Relaxed structures: Ti3Ta2

In Ti3Ta2, every Ti atom was replaced by Sc, Zr or Hf. Each began in the structure of Ti3Ta2, and the atoms and the lattice relaxed within its symmetry.

Hf3Ta2 (P3m1), held on the lattice of Ti3Ta2, relaxed in PBEsol (VASP):
{"group": "P3m1", "cell": {"a": 2.885, "c": 23.893}, "sites": [["Hf", "1b", "1/3", "2/3", 0.2496], ["Hf", "1b", "1/3", "2/3", 0.4525], ["Hf", "1c", "2/3", "1/3", 0.1482], ["Hf", "1c", "2/3", "1/3", 0.3513], ["Hf", "1c", "2/3", "1/3", 0.7499], ["Hf", "1c", "2/3", "1/3", 0.9485], ["Ta", "1b", "1/3", "2/3", 0.0484], ["Ta", "1b", "1/3", "2/3", 0.6504], ["Ta", "1b", "1/3", "2/3", 0.8492], ["Ta", "1c", "2/3", "1/3", 0.5521]]}
